Relaxed structures: Ga3PAs2

One point defect at a time was put into Ga3PAs2: P-on-Ga antisite (next to 3 As and 1 P); As-on-Ga antisite (next to 2 As and 2 P); P interstitial. The perfect cell has 30 atoms. Its lattice was held, and the atoms relaxed.

A neutral P-on-Ga antisite (next to 3 As and 1 P) in Ga3PAs2 (Imm2), 30-atom cell, relaxed in PBEsol:
30
Lattice="-5.9241 -5.9223 -2.7908 -5.9241 5.9223 -2.7908 7.8987 0 -5.5817" pbc="T T T"
As -1.972 -1.966 -9.761
As -1.97 1.958 -9.764
Ga -5.927 -0.014 -8.311
Ga -1.979 -0.007 -8.3
Ga 1.978 -0.017 -8.315
As 0.007 -4.02 -7.027
P -7.895 0.01 -6.982
P -3.954 0.003 -6.983
P 0.005 0.026 -6.989
P 3.94 0.003 -6.984
As -0.006 3.949 -6.974
Ga -7.903 -1.913 -5.619
Ga -3.952 -1.912 -5.615
P -0.005 -1.914 -5.63
Ga 3.957 -1.922 -5.632
Ga -7.888 1.916 -5.602
Ga -3.963 1.916 -5.611
Ga 0 1.925 -5.602
Ga 3.935 1.917 -5.622
As -5.929 -1.975 -4.192
As 2.004 -1.955 -4.166
As -5.924 1.966 -4.17
As -1.982 1.975 -4.189
As 1.977 1.975 -4.177
As -2.007 -1.946 -4.141
Ga -5.903 -4.014 -2.841
Ga -5.923 4.003 -2.811
Ga -1.975 0.031 -2.708
Ga 1.979 0.014 -2.721
P 0.009 -0.012 -1.405

A neutral As-on-Ga antisite (next to 2 As and 2 P) in Ga3PAs2 (Imm2), 30-atom cell, relaxed in PBEsol:
30
Lattice="-5.9241 -5.9223 -2.7908 -5.9241 5.9223 -2.7908 7.8987 0 -5.5817" pbc="T T T"
As -1.967 -1.978 -9.755
As -1.967 1.978 -9.755
Ga -5.897 0 -8.313
Ga -2.001 0 -8.32
Ga 1.887 0 -8.306
As 0.013 -3.973 -6.994
P -7.846 0 -6.981
P -3.95 0 -6.985
P -0.059 0 -6.988
As 0.013 3.973 -6.994
P 3.762 0 -6.914
Ga -7.898 -1.915 -5.606
Ga -3.983 -1.909 -5.618
Ga 0.024 -1.925 -5.645
Ga 3.932 -1.925 -5.595
Ga -7.898 1.915 -5.606
Ga -3.983 1.909 -5.618
Ga 0.024 1.925 -5.645
Ga 3.932 1.925 -5.595
As -1.972 -2.02 -4.251
As -1.972 2.02 -4.251
As -5.935 -1.965 -4.172
As 1.966 -1.977 -4.172
As -5.935 1.965 -4.172
As 1.966 1.977 -4.172
Ga -5.895 -4.003 -2.822
Ga -5.895 4.003 -2.822
As -1.975 0 -2.681
Ga 2.062 0 -2.739
P 0.183 0 -1.357

A neutral P interstitial in Ga3PAs2 (Imm2), 30-atom cell, spin-polarized, relaxed in PBEsol:
31
Lattice="-5.9241 -5.9223 -2.7908 -5.9241 5.9223 -2.7908 7.8987 0 -5.5817" pbc="T T T"
As -2.032 2.059 -9.743
As -1.993 -1.825 -9.645
Ga -6.093 -0.008 -8.258
Ga -2.354 0.168 -8.257
Ga 2.002 4.056 -8.335
P 0.469 -1.011 -7.713
As -0.017 4.021 -6.965
As -0.016 -4.001 -6.921
P -7.993 0.06 -6.908
P -4.21 0.054 -6.896
P 4.146 0.07 -6.946
P -0.79 0.218 -6.52
Ga -3.851 -1.944 -5.705
Ga 3.942 -1.845 -5.598
Ga -3.983 1.986 -5.551
Ga 3.992 1.997 -5.618
Ga 0.051 -1.995 -5.517
Ga -7.925 -1.803 -5.491
Ga -7.928 1.957 -5.534
Ga -0.054 2.131 -5.472
As -5.795 -1.974 -4.307
As 2.013 1.944 -4.229
As -1.968 -1.946 -4.14
As 2.013 -1.9 -4.121
As -5.938 2.034 -4.117
As -2.04 2.1 -4.066
Ga -5.953 -3.923 -2.825
Ga -5.526 0.012 -2.831
Ga -1.865 0.061 -2.737
Ga 1.944 0.06 -2.673
P 0.019 0.042 -1.351
